Crystal record: AgPbI3 (Cmcm)

AgPbI3 was derived from TlPbI3 (Cmcm) by replacing Tl by Ag.

The geometry is from r2SCAN (VASP, 450 eV cutoff) under symmetry constraints. Single-point runs followed with the hybrid HSE06@PBE (GPAW). Values from PBEsol (VASP) and the machine-learned potential MACE-MPA-0 follow a separate relaxation.

Computing times, on virtual CPUs of a shared Intel Xeon server
Method | k-points | One run
r2SCAN (VASP) | 6×6×2 | not given
PBEsol (VASP) | 6×6×2 | not given
LAK (VASP) | 6×6×2 | not given
HSE06@PBE (GPAW) | 4×4×1 | 3.8 min on 4 CPUs
MACE-MPA-0 | n/a | under 1 s on 1 CPU
One run is the wall time to compute the 10-atom cell from scratch, at fixed geometry with those k-points, plus any analysis of its bands, orbitals and charges, which differs between methods.

A machine-learned potential finds that this structure, once disturbed, distorts and gains at least 59 meV per atom. Spin-orbit coupling is left out of the properties listed below, though the crystal holds I and Pb. The formation energy's elemental references include the I2 molecule.

Orthorhombic, Cmcm (No. 63), with a = 4.325 Å, b = 14.492 Å, c = 11.771 Å
I 4c (0, 0.1084, 3/4), 8f (0, 0.6479, 0.0823)
Ag 4c (0, 0.2484, 1/4)
Pb 4a (0, 0, 0)

Ag has 6 I at 3.00 to 3.27 Å; Pb has 6 I at 3.19 to 3.34 Å.

Band gap (eV): r2SCAN gives 1.93, HSE06@PBE gives 2.20, PBEsol gives 1.26
Formation energy (eV/atom): r2SCAN gives −0.632, PBEsol gives −0.537, MACE-MPA-0 gives −0.547
Volume per atom (Å³): r2SCAN gives 36.89, PBEsol gives 34.58, MACE-MPA-0 gives 37.55
Harmonic-mean electron mass (m_e): r2SCAN gives 0.421, PBEsol gives 0.357
Harmonic-mean hole mass (m_e): r2SCAN gives 0.64, PBEsol gives 0.52
Highest TO phonon at Γ (cm⁻¹): PBEsol gives 119, MACE-MPA-0 gives 111

In r2SCAN the gap is indirect; the valence edge is mainly I p; the conduction edge is mainly Pb p and Ag s.

At 0 K, PBEsol finds it unstable, with imaginary vibration at the zone centre (down to 33i cm⁻¹).